Relaxed structures: NiSi

In NiSi, every Ni atom was replaced by Zr, Ru or Ir. Each began in the structure of NiSi, and the atoms and the lattice relaxed within its symmetry.

ZrSi (Cmcm), relaxed in r2SCAN:
{"group": "Cmcm", "cell": {"a": 3.766, "b": 6.502, "c": 6.787}, "sites": [["Si", "4c", 0, 0.1663, 0.75], ["Zr", "4b", 0, 0.5, 0]]}

IrSi (Pnma), held on the lattice of NiSi, relaxed in r2SCAN:
{"group": "Pnma", "cell": {"a": 5.09, "b": 3.361, "c": 5.564}, "sites": [["Ir", "4c", 0.0145, 0.25, 0.8081], ["Si", "4c", 0.1661, 0.25, 0.4175]]}
